Relaxed structures: AlCu

One point defect at a time was put into AlCu: Al vacancy; Cu vacancy; Al-on-Cu antisite. The perfect cell has 32 atoms. Its lattice was held, and the atoms relaxed.

A neutral Al-on-Cu antisite in AlCu (R-3m), 32-atom cell, relaxed in PBEsol (VASP):
{"group": "R-3m", "cell": {"a": 10.991, "c": 12.226}, "sites": [["Al", "3a", 0, 0, 0], ["Al", "3b", 0, 0, 0.5], ["Al", "9d", 0, 0.5, 0.5], ["Al", "18g", 0, 0.2491, 0.5], ["Al", "18h", 0.0846, 0.1692, 0.1728], ["Cu", "9e", 0, 0.5, 0], ["Cu", "18f", 0, 0.2481, 0], ["Cu", "18h", 0.0844, 0.1688, 0.6653]]}
